Relaxed structures: Sr3CaAl8

In Sr3CaAl8, one Al atom in 24 (site 1 of 4) was replaced by Ga, Sn or Pb. All runs used one cell of 36 atoms, in which the atoms and the lattice relaxed.

Sr3CaAl8 (P3m1), relaxed in r2SCAN+SOC:
{"group": "P3m1", "cell": {"a": 5.821, "c": 9.422}, "sites": [["Al", "1b", "1/3", "2/3", 0.4382], ["Al", "1b", "1/3", "2/3", 0.9346], ["Al", "3d", 0.1645, 0.329, 0.688], ["Al", "3d", 0.5031, 0.0062, 0.1809], ["Ca", "1c", "2/3", "1/3", 0.8675], ["Sr", "1a", 0, 0, 0.3676], ["Sr", "1a", 0, 0, 0.9999], ["Sr", "1c", "2/3", "1/3", 0.502]]}

Sr3CaAl8 (P3m1), relaxed in HSE06:
{"group": "P3m1", "cell": {"a": 5.834, "c": 9.452}, "sites": [["Al", "1c", "2/3", "1/3", 0.0652], ["Al", "1c", "2/3", "1/3", 0.561], ["Al", "3d", 0.0068, 0.5034, 0.8189], ["Al", "3d", 0.3279, 0.164, 0.3124], ["Ca", "1b", "1/3", "2/3", 0.1325], ["Sr", "1a", 0, 0, 0.0002], ["Sr", "1a", 0, 0, 0.6328], ["Sr", "1b", "1/3", "2/3", 0.4979]]}

Ga substituting for Al (site 1 of 4) in Sr3CaAl8 (P3m1), 1 in 24, relaxed in r2SCAN:
{"group": "P31m", "cell": {"a": 10.067, "c": 9.44}, "sites": [["Al", "1a", 0, 0, 0.0658], ["Al", "2b", "1/3", "2/3", 0.0659], ["Al", "2b", "1/3", "2/3", 0.5617], ["Al", "3c", 0, 0.1699, 0.8217], ["Al", "3c", 0, 0.8306, 0.31], ["Al", "6d", 0.1633, 0.4967, 0.8188], ["Al", "6d", 0.1642, 0.6665, 0.3123], ["Ca", "3c", 0, 0.3339, 0.1337], ["Ga", "1a", 0, 0, 0.5571], ["Sr", "3c", 0, 0.3322, 0.4987], ["Sr", "3c", 0, 0.6662, 0.9995], ["Sr", "3c", 0, 0.6681, 0.6317]]}

Ga substituting for Al (site 1 of 4) in Sr3CaAl8 (P3m1), 1 in 24, relaxed in PBEsol:
{"group": "P31m", "cell": {"a": 9.992, "c": 9.364}, "sites": [["Al", "1a", 0, 0, 0.9345], ["Al", "2b", "1/3", "2/3", 0.4375], ["Al", "2b", "1/3", "2/3", 0.9346], ["Al", "3c", 0, 0.1696, 0.6891], ["Al", "3c", 0, 0.83, 0.1795], ["Al", "6d", 0.163, 0.6666, 0.1817], ["Al", "6d", 0.1637, 0.4972, 0.6873], ["Ca", "3c", 0, 0.6663, 0.8666], ["Ga", "1a", 0, 0, 0.44], ["Sr", "3c", 0, 0.3321, 0.3682], ["Sr", "3c", 0, 0.3337, 0.0006], ["Sr", "3c", 0, 0.6677, 0.5014]]}

Ga substituting for Al (site 1 of 4) in Sr3CaAl8 (P3m1), 1 in 24, relaxed in r2SCAN+SOC:
{"group": "P31m", "cell": {"a": 10.066, "c": 9.441}, "sites": [["Al", "1a", 0, 0, 0.934], ["Al", "2b", "1/3", "2/3", 0.4382], ["Al", "2b", "1/3", "2/3", 0.9341], ["Al", "3c", 0, 0.1698, 0.1782], ["Al", "3c", 0, 0.8306, 0.69], ["Al", "6d", 0.1632, 0.4966, 0.1812], ["Al", "6d", 0.1642, 0.6665, 0.6878], ["Ca", "3c", 0, 0.3339, 0.8662], ["Ga", "1a", 0, 0, 0.4431], ["Sr", "3c", 0, 0.3323, 0.5013], ["Sr", "3c", 0, 0.6662, 0.0005], ["Sr", "3c", 0, 0.6681, 0.3684]]}

Ga substituting for Al (site 1 of 4) in Sr3CaAl8 (P3m1), 1 in 24, relaxed in HSE06:
{"group": "P31m", "cell": {"a": 10.092, "c": 9.467}, "sites": [["Al", "1a", 0, 0, 0.0659], ["Al", "2b", "1/3", "2/3", 0.0657], ["Al", "2b", "1/3", "2/3", 0.561], ["Al", "3c", 0, 0.17, 0.8217], ["Al", "3c", 0, 0.8299, 0.3103], ["Al", "6d", 0.1628, 0.4962, 0.8187], ["Al", "6d", 0.1637, 0.6665, 0.3126], ["Ca", "3c", 0, 0.3339, 0.1337], ["Ga", "1a", 0, 0, 0.5561], ["Sr", "3c", 0, 0.3325, 0.4985], ["Sr", "3c", 0, 0.6662, 0.9996], ["Sr", "3c", 0, 0.6677, 0.6321]]}

Sn substituting for Al (site 1 of 4) in Sr3CaAl8 (P3m1), 1 in 24, relaxed in r2SCAN:
{"group": "P31m", "cell": {"a": 10.099, "c": 9.478}, "sites": [["Al", "1a", 0, 0, 0.9354], ["Al", "2b", "1/3", "2/3", 0.4386], ["Al", "2b", "1/3", "2/3", 0.9344], ["Al", "3c", 0, 0.1758, 0.172], ["Al", "3c", 0, 0.8264, 0.6968], ["Al", "6d", 0.1642, 0.4975, 0.1812], ["Al", "6d", 0.1646, 0.6664, 0.6878], ["Ca", "3c", 0, 0.3345, 0.8662], ["Sn", "1a", 0, 0, 0.4375], ["Sr", "3c", 0, 0.3339, 0.502], ["Sr", "3c", 0, 0.6647, 0.0012], ["Sr", "3c", 0, 0.6662, 0.3673]]}

Sn substituting for Al (site 1 of 4) in Sr3CaAl8 (P3m1), 1 in 24, relaxed in PBEsol:
{"group": "P31m", "cell": {"a": 10.023, "c": 9.4}, "sites": [["Al", "1a", 0, 0, 0.0649], ["Al", "2b", "1/3", "2/3", 0.0655], ["Al", "2b", "1/3", "2/3", 0.5622], ["Al", "3c", 0, 0.1753, 0.8272], ["Al", "3c", 0, 0.8261, 0.3039], ["Al", "6d", 0.1638, 0.4973, 0.8182], ["Al", "6d", 0.1641, 0.6663, 0.3127], ["Ca", "3c", 0, 0.3345, 0.1335], ["Sn", "1a", 0, 0, 0.5629], ["Sr", "3c", 0, 0.3339, 0.4979], ["Sr", "3c", 0, 0.6648, 0.9989], ["Sr", "3c", 0, 0.6663, 0.6327]]}

Sn substituting for Al (site 1 of 4) in Sr3CaAl8 (P3m1), 1 in 24, relaxed in r2SCAN+SOC:
{"group": "P31m", "cell": {"a": 10.097, "c": 9.479}, "sites": [["Al", "1a", 0, 0, 0.9352], ["Al", "2b", "1/3", "2/3", 0.4387], ["Al", "2b", "1/3", "2/3", 0.9341], ["Al", "3c", 0, 0.1736, 0.6968], ["Al", "3c", 0, 0.8242, 0.1719], ["Al", "6d", 0.1641, 0.6667, 0.1812], ["Al", "6d", 0.1645, 0.4981, 0.6878], ["Ca", "3c", 0, 0.6655, 0.8662], ["Sn", "1a", 0, 0, 0.4374], ["Sr", "3c", 0, 0.3338, 0.3675], ["Sr", "3c", 0, 0.3353, 0.0011], ["Sr", "3c", 0, 0.6661, 0.502]]}

Sn substituting for Al (site 1 of 4) in Sr3CaAl8 (P3m1), 1 in 24, relaxed in HSE06:
{"group": "P31m", "cell": {"a": 10.122, "c": 9.499}, "sites": [["Al", "1a", 0, 0, 0.0645], ["Al", "2b", "1/3", "2/3", 0.0656], ["Al", "2b", "1/3", "2/3", 0.5607], ["Al", "3c", 0, 0.1761, 0.8277], ["Al", "3c", 0, 0.8259, 0.3035], ["Al", "6d", 0.1639, 0.4973, 0.8187], ["Al", "6d", 0.164, 0.6664, 0.3126], ["Ca", "3c", 0, 0.3345, 0.1337], ["Sn", "1a", 0, 0, 0.5619], ["Sr", "3c", 0, 0.334, 0.498], ["Sr", "3c", 0, 0.6647, 0.9988], ["Sr", "3c", 0, 0.6662, 0.633]]}

Pb substituting for Al (site 1 of 4) in Sr3CaAl8 (P3m1), 1 in 24, relaxed in r2SCAN:
{"group": "P31m", "cell": {"a": 10.108, "c": 9.514}, "sites": [["Al", "1a", 0, 0, 0.9355], ["Al", "2b", "1/3", "2/3", 0.4391], ["Al", "2b", "1/3", "2/3", 0.9341], ["Al", "3c", 0, 0.1751, 0.7003], ["Al", "3c", 0, 0.8219, 0.1681], ["Al", "6d", 0.1646, 0.6668, 0.1812], ["Al", "6d", 0.1647, 0.4981, 0.688], ["Ca", "3c", 0, 0.6654, 0.8657], ["Pb", "1a", 0, 0, 0.4365], ["Sr", "3c", 0, 0.3347, 0.3671], ["Sr", "3c", 0, 0.336, 0.0016], ["Sr", "3c", 0, 0.6652, 0.5024]]}

Pb substituting for Al (site 1 of 4) in Sr3CaAl8 (P3m1), 1 in 24, relaxed in PBEsol:
{"group": "P31m", "cell": {"a": 10.033, "c": 9.432}, "sites": [["Al", "1a", 0, 0, 0.9349], ["Al", "2b", "1/3", "2/3", 0.438], ["Al", "2b", "1/3", "2/3", 0.9345], ["Al", "3c", 0, 0.1754, 0.6995], ["Al", "3c", 0, 0.823, 0.169], ["Al", "6d", 0.1641, 0.6666, 0.1819], ["Al", "6d", 0.1642, 0.4979, 0.6875], ["Ca", "3c", 0, 0.6653, 0.8661], ["Pb", "1a", 0, 0, 0.4365], ["Sr", "3c", 0, 0.3348, 0.367], ["Sr", "3c", 0, 0.3359, 0.0015], ["Sr", "3c", 0, 0.665, 0.5024]]}

Pb substituting for Al (site 1 of 4) in Sr3CaAl8 (P3m1), 1 in 24, relaxed in r2SCAN+SOC:
{"group": "P31m", "cell": {"a": 10.102, "c": 9.52}, "sites": [["Al", "1a", 0, 0, 0.9353], ["Al", "2b", "1/3", "2/3", 0.4391], ["Al", "2b", "1/3", "2/3", 0.9339], ["Al", "3c", 0, 0.175, 0.7004], ["Al", "3c", 0, 0.8222, 0.1679], ["Al", "6d", 0.1644, 0.498, 0.688], ["Al", "6d", 0.1645, 0.6668, 0.1813], ["Ca", "3c", 0, 0.6653, 0.8655], ["Pb", "1a", 0, 0, 0.4368], ["Sr", "3c", 0, 0.3344, 0.3673], ["Sr", "3c", 0, 0.3361, 0.0016], ["Sr", "3c", 0, 0.6655, 0.5022]]}

Pb substituting for Al (site 1 of 4) in Sr3CaAl8 (P3m1), 1 in 24, relaxed in HSE06:
{"group": "P31m", "cell": {"a": 10.133, "c": 9.533}, "sites": [["Al", "1a", 0, 0, 0.0644], ["Al", "2b", "1/3", "2/3", 0.0658], ["Al", "2b", "1/3", "2/3", 0.5602], ["Al", "3c", 0, 0.1783, 0.8315], ["Al", "3c", 0, 0.8245, 0.3001], ["Al", "6d", 0.1641, 0.6665, 0.3124], ["Al", "6d", 0.1643, 0.4975, 0.8186], ["Ca", "3c", 0, 0.3347, 0.1342], ["Pb", "1a", 0, 0, 0.5629], ["Sr", "3c", 0, 0.335, 0.4977], ["Sr", "3c", 0, 0.6641, 0.9983], ["Sr", "3c", 0, 0.6651, 0.6333]]}
